Relaxed structures: NbN

In NbN, every N atom was replaced by C or P. Each began in the structure of NbN, and the atoms and the lattice relaxed within its symmetry.

NbP (Fm-3m), unstable to distortion according to a learned potential, relaxed in PBE (Quantum ESPRESSO):
{"group": "Fm-3m", "cell": {"a": 5.069}, "sites": [["Nb", "4b", 0, 0, 0.5], ["P", "4a", 0, 0, 0]]}

NbC (Fm-3m), held on the lattice of NbN, relaxed in PBE (Quantum ESPRESSO):
{"group": "Fm-3m", "cell": {"a": 4.42}, "sites": [["C", "4a", 0, 0, 0], ["Nb", "4b", 0, 0, 0.5]]}
